Trigonal SrPbH6 from first principles

SrPbH6 was modelled from BaPbF6 (R-3) by replacing Ba by Sr, then replacing F by H.

VASP relaxed the cell in r2SCAN, with PBE PAW potentials (H, Sr_sv, Pb_d), a 520 eV cutoff, Gaussian smearing of 0.1 eV. That geometry also served for RPA@r2SCAN (VASP). A copy was also relaxed with PBEsol (VASP).

Computing times, on virtual CPUs of a shared Intel Xeon server
Method | k-points | One run
r2SCAN (VASP) | 9×9×9 | 3.7 min on 2 CPUs
PBEsol (VASP) | 9×9×9 | 2.4 min on 1 CPU
HSE06 (VASP) | 8×8×8 | 5.4 min on 16 CPUs
RPA@r2SCAN (VASP) | n/a | 33 min on 16 CPUs
One run is the wall time to compute the 8-atom cell from scratch, at fixed geometry with those k-points, plus any analysis of its bands, orbitals and charges, which differs between methods. HSE06 (VASP) takes its exact exchange from every second k-point along each axis. The RPA's time for a cell covers about twenty starts of its program, on the primitive cell and several k-meshes, which count as one run.

The RPA's numerical error is about 5 meV per atom in a crystal with a clear gap and 15 in one without, or at times three times that, so it doesn't resolve smaller differences. The density of states is a broadened average over interpolated bands, and can be 20% or more from the value at the Fermi level itself.

The crystal is trigonal (R-3). Its primitive cell in fractional coordinates:
a, b, c = 4.618, 4.618, 4.618 Å; α, β, γ = 98.28°, 98.28°, 98.28°
H 0.7514 0.8521 0.4347
H 0.2486 0.1479 0.5653
H 0.4347 0.7514 0.8521
H 0.5653 0.2486 0.1479
H 0.8521 0.4347 0.7514
H 0.1479 0.5653 0.2486
Sr 0 0 0
Pb 0.5 0.5 0.5

Property | Method and value
Formation energy (eV/atom) | r2SCAN gives 0.156, PBEsol gives 0.152, RPA@r2SCAN gives 0.231
Volume per atom (Å³) | r2SCAN gives 11.89, PBEsol gives 11.36
Bulk modulus (GPa) | r2SCAN gives 31, PBEsol gives 28
Density of states at E_F (states/eV per atom) | r2SCAN gives 0.06, PBEsol gives 0.07
Shear modulus (GPa) | r2SCAN gives 20, PBEsol gives 17
Debye temperature from elasticity (K) | r2SCAN gives 280, PBEsol gives 261

It has no band gap in r2SCAN, and the states at the Fermi level are mainly H s.

At 0 K, the machine-learned potential PET-MAD-S 1.6 finds no imaginary vibration in a supercell of 64 atoms. Local-orbital LDA in the program SIESTA relaxes the crystal into a higher symmetry, or very nearly so. In r2SCAN it is unstable against its elements.